Computed properties of In4AlGaP4As2 (C222)

In4AlGaP4As2 was built from In2GaP2As (I-4m2; itself made from InP by substitution) by replacing 50% of the Ga by Al in an ordered pattern.

PBEsol: plane-wave DFT (VASP), gave the structure
HSE06: hybrid DFT (VASP), at the PBEsol geometry
PET-OMat-S: machine-learned potential, relaxed for itself

Computing times, on virtual CPUs of a shared server
Method | k-points | One run
PBEsol (VASP) | 4×4×4 | not given
rSCAN (GPAW) | 4×4×4 | 10 min on 6 CPUs
HSE06 (VASP) | 2×2×2 | not given
PET-OMat-S | n/a | under 1 s on 1 CPU
One run is the wall time to compute the 12-atom cell from scratch, at fixed geometry with those k-points, plus any analysis of its bands, orbitals and charges, which differs between methods.

The formation energy's elemental references include orthorhombic P.

data_In4AlGaP4As2
_symmetry_space_group_name_H-M 'C222'
_symmetry_Int_Tables_number 21
_cell_length_a 5.794
_cell_length_b 17.459
_cell_length_c 5.794
_cell_angle_alpha 90
_cell_angle_beta 90
_cell_angle_gamma 90
loop_
_atom_site_label
_atom_site_fract_x
_atom_site_fract_y
_atom_site_fract_z
P1 0.2498 0.0723 0.7497
Al1 0 0.5 0
Ga1 0 0 0.5
As1 0.25 0.25 0.2496
In1 0 0.3413 0.5
In2 0 0.1585 0

At 0 K, PBEsol finds no imaginary vibration at the zone centre.

Property | Method and value
Band gap (eV) | PBEsol gives 0.64, HSE06 gives 1.55
Formation energy (eV/atom) | PBEsol gives −0.265, PET-OMat-S gives −0.297
Volume per atom (Å³) | PBEsol gives 24.42, PET-OMat-S gives 25.39
Bulk modulus (GPa) | PBEsol gives 68, PET-OMat-S gives 60
Harmonic-mean electron mass (m_e) | PBEsol gives 0.058
Harmonic-mean hole mass (m_e) | PBEsol gives 0.12

In PBEsol the gap is direct in this ordered cell; the valence edge is mainly P p and As p; the conduction edge is mainly P s and In s.